Relaxed structures: Zr2NiP

In Zr2NiP, every Ni atom was replaced by Cu, Rh or Au. Each began in the structure of Zr2NiP, and the atoms and the lattice relaxed within its symmetry.

Zr2NiP (Amm2), relaxed in PBEsol (our DFT code):
{"group": "Amm2", "cell": {"a": 3.645, "b": 3.636, "c": 9.811}, "sites": [["Ni", "2a", 0, 0, 0.7156], ["P", "2b", 0.5, 0, 0.575], ["Zr", "2a", 0, 0, 0.0002], ["Zr", "2b", 0.5, 0, 0.2941]]}

Zr2NiP (Amm2), relaxed in GAM (VASP):
{"group": "Amm2", "cell": {"a": 3.701, "b": 3.56, "c": 9.91}, "sites": [["Ni", "2a", 0, 0, 0.711], ["P", "2b", 0.5, 0, 0.5779], ["Zr", "2a", 0, 0, 0.0013], ["Zr", "2b", 0.5, 0, 0.2946]]}

Zr2NiP (Amm2), relaxed in AM05 (VASP):
{"group": "Amm2", "cell": {"a": 3.646, "b": 3.626, "c": 9.814}, "sites": [["Ni", "2a", 0, 0, 0.7151], ["P", "2b", 0.5, 0, 0.5753], ["Zr", "2a", 0, 0, 0.0002], ["Zr", "2b", 0.5, 0, 0.2942]]}

Zr2NiP (Amm2), relaxed in r2SCAN+rVV10 (our DFT code):
{"group": "Amm2", "cell": {"a": 3.659, "b": 3.662, "c": 9.89}, "sites": [["Ni", "2a", 0, 0, 0.2847], ["P", "2b", 0.5, 0, 0.4247], ["Zr", "2a", 0, 0, 0.0001], ["Zr", "2b", 0.5, 0, 0.7058]]}

Zr2NiP (Amm2), relaxed in HSE06 (our DFT code):
{"group": "Amm2", "cell": {"a": 3.671, "b": 3.618, "c": 9.954}, "sites": [["Ni", "2a", 0, 0, 0.7136], ["P", "2b", 0.5, 0, 0.5756], ["Zr", "2a", 0, 0, 0.0003], ["Zr", "2b", 0.5, 0, 0.2954]]}

Zr2CuP (Amm2), relaxed in GAM (VASP):
{"group": "Amm2", "cell": {"a": 3.702, "b": 3.623, "c": 10.009}, "sites": [["Cu", "2a", 0, 0, 0.7138], ["P", "2b", 0.5, 0, 0.5755], ["Zr", "2a", 0, 0, 0.9989], ["Zr", "2b", 0.5, 0, 0.2966]]}

Zr2CuP (Amm2), relaxed in AM05 (VASP):
{"group": "Amm2", "cell": {"a": 3.647, "b": 3.676, "c": 9.913}, "sites": [["Cu", "2a", 0, 0, 0.2823], ["P", "2b", 0.5, 0, 0.427], ["Zr", "2a", 0, 0, 0.0017], ["Zr", "2b", 0.5, 0, 0.7043]]}

Zr2CuP (Amm2), relaxed in r2SCAN+rVV10 (our DFT code):
{"group": "Amm2", "cell": {"a": 3.66, "b": 3.713, "c": 9.982}, "sites": [["Cu", "2a", 0, 0, 0.282], ["P", "2b", 0.5, 0, 0.427], ["Zr", "2a", 0, 0, 0.0019], ["Zr", "2b", 0.5, 0, 0.7043]]}

Zr2RhP (Amm2), unstable to distortion according to a learned potential, relaxed in PBEsol (our DFT code):
{"group": "Amm2", "cell": {"a": 3.822, "b": 3.578, "c": 10.096}, "sites": [["P", "2b", 0.5, 0, 0.564], ["Rh", "2a", 0, 0, 0.7211], ["Zr", "2a", 0, 0, 0.0021], ["Zr", "2b", 0.5, 0, 0.2976]]}

Zr2RhP (Amm2), unstable to distortion according to a learned potential, relaxed in AM05 (VASP):
{"group": "Amm2", "cell": {"a": 3.821, "b": 3.572, "c": 10.086}, "sites": [["P", "2b", 0.5, 0, 0.5647], ["Rh", "2a", 0, 0, 0.7206], ["Zr", "2a", 0, 0, 0.0019], ["Zr", "2b", 0.5, 0, 0.2976]]}

Zr2RhP (Amm2), unstable to distortion according to a learned potential, relaxed in HSE06 (our DFT code):
{"group": "Amm2", "cell": {"a": 3.836, "b": 3.58, "c": 10.205}, "sites": [["P", "2b", 0.5, 0, 0.5636], ["Rh", "2a", 0, 0, 0.7206], ["Zr", "2a", 0, 0, 0.0026], ["Zr", "2b", 0.5, 0, 0.298]]}

Zr2AuP (Amm2), relaxed in PBEsol (our DFT code):
{"group": "Amm2", "cell": {"a": 3.745, "b": 3.761, "c": 10.433}, "sites": [["Au", "2a", 0, 0, 0.278], ["P", "2b", 0.5, 0, 0.4404], ["Zr", "2a", 0, 0, 0.0026], ["Zr", "2b", 0.5, 0, 0.6941]]}

Zr2AuP (Amm2), relaxed in AM05 (VASP):
{"group": "Amm2", "cell": {"a": 3.744, "b": 3.752, "c": 10.416}, "sites": [["Au", "2a", 0, 0, 0.2786], ["P", "2b", 0.5, 0, 0.4395], ["Zr", "2a", 0, 0, 0.0029], ["Zr", "2b", 0.5, 0, 0.6942]]}

Zr2AuP (Amm2), relaxed in HSE06 (our DFT code):
{"group": "Amm2", "cell": {"a": 3.741, "b": 3.78, "c": 10.57}, "sites": [["Au", "2a", 0, 0, 0.2791], ["P", "2b", 0.5, 0, 0.4404], ["Zr", "2a", 0, 0, 0.0035], ["Zr", "2b", 0.5, 0, 0.6922]]}

Zr2RhP (Amm2), held on the lattice of Zr2NiP, relaxed in r2SCAN (our DFT code):
{"group": "Amm2", "cell": {"a": 3.667, "b": 3.673, "c": 9.914}, "sites": [["P", "2b", 0.5, 0, 0.4373], ["Rh", "2a", 0, 0, 0.277], ["Zr", "2a", 0, 0, 0.998], ["Zr", "2b", 0.5, 0, 0.7029]]}

Zr2RhP (Amm2), held on the lattice of Zr2NiP, relaxed in PBEsol (our DFT code):
{"group": "Amm2", "cell": {"a": 3.645, "b": 3.636, "c": 9.811}, "sites": [["P", "2b", 0.5, 0, 0.5634], ["Rh", "2a", 0, 0, 0.7224], ["Zr", "2a", 0, 0, 0.0018], ["Zr", "2b", 0.5, 0, 0.2972]]}

Zr2RhP (Amm2), held on the lattice of Zr2NiP, relaxed in AM05 (VASP):
{"group": "Amm2", "cell": {"a": 3.646, "b": 3.626, "c": 9.814}, "sites": [["P", "2b", 0.5, 0, 0.5639], ["Rh", "2a", 0, 0, 0.7219], ["Zr", "2a", 0, 0, 0.0016], ["Zr", "2b", 0.5, 0, 0.2973]]}

Zr2RhP (Amm2), held on the lattice of Zr2NiP, relaxed in HSE06 (our DFT code):
{"group": "Amm2", "cell": {"a": 3.671, "b": 3.618, "c": 9.953}, "sites": [["P", "2b", 0.5, 0, 0.5631], ["Rh", "2a", 0, 0, 0.7214], ["Zr", "2a", 0, 0, 0.0019], ["Zr", "2b", 0.5, 0, 0.2985]]}
